Relaxed structures: LiTaO3

Biaxial strain was applied to LiTaO3 in the (11-20) plane. Positive strain is tensile. The atoms and the rest of the lattice relaxed, so that the only stress is the imposed one.

LiTaO3 (R3c), -2.4% biaxial strain in the (11-20) plane, relaxed in PBEsol (Quantum ESPRESSO):
{"group": "Cc", "cell": {"a": 8.669, "b": 5.199, "c": 5.322, "beta": 122.88}, "sites": [["Li", "4a", 0.0327, 0.252, 0.8461], ["O", "4a", 0.1689, 0.0543, 0.7096], ["O", "4a", 0.2984, 0.4283, 0.2066], ["O", "4a", 0.4916, 0.1203, 0.7033], ["Ta", "4a", 0.2466, 0.253, 0.499]]}

LiTaO3 (R3c), -1.2% biaxial strain in the (11-20) plane, relaxed in PBEsol (Quantum ESPRESSO):
{"group": "Cc", "cell": {"a": 8.775, "b": 5.164, "c": 5.388, "beta": 122.88}, "sites": [["Li", "4a", 0.0323, 0.251, 0.8459], ["O", "4a", 0.1701, 0.0543, 0.7084], ["O", "4a", 0.2967, 0.4293, 0.2068], ["O", "4a", 0.4913, 0.1235, 0.7054], ["Ta", "4a", 0.2477, 0.2516, 0.4981]]}

LiTaO3 (R3c), +1.2% biaxial strain in the (11-20) plane, relaxed in PBEsol (Quantum ESPRESSO):
{"group": "Cc", "cell": {"a": 8.988, "b": 5.092, "c": 5.519, "beta": 122.88}, "sites": [["Li", "4a", 0.0324, 0.2492, 0.8485], ["O", "4a", 0.1721, 0.0533, 0.7046], ["O", "4a", 0.2929, 0.4316, 0.2066], ["O", "4a", 0.49, 0.1289, 0.7072], ["Ta", "4a", 0.2508, 0.2485, 0.4976]]}

LiTaO3 (R3c), +2.4% biaxial strain in the (11-20) plane, relaxed in PBEsol (Quantum ESPRESSO) (doubtful):
{"group": "Cc", "cell": {"a": 9.095, "b": 5.057, "c": 5.584, "beta": 122.88}, "sites": [["Li", "4a", 0.0328, 0.2487, 0.8514], ["O", "4a", 0.1728, 0.0519, 0.7018], ["O", "4a", 0.2909, 0.4331, 0.2064], ["O", "4a", 0.4889, 0.1307, 0.7066], ["Ta", "4a", 0.2529, 0.2467, 0.4983]]}

LiTaO3 (R3c), +2.4% biaxial strain in the (11-20) plane, other dimensions held, relaxed in PBEsol (Quantum ESPRESSO) (doubtful):
{"group": "Cc", "cell": {"a": 9.095, "b": 5.128, "c": 5.584, "beta": 122.88}, "sites": [["Li", "4a", 0.0333, 0.2497, 0.8516], ["O", "4a", 0.175, 0.0501, 0.7027], ["O", "4a", 0.2893, 0.4357, 0.2057], ["O", "4a", 0.4888, 0.1347, 0.7061], ["Ta", "4a", 0.2518, 0.2479, 0.4986]]}
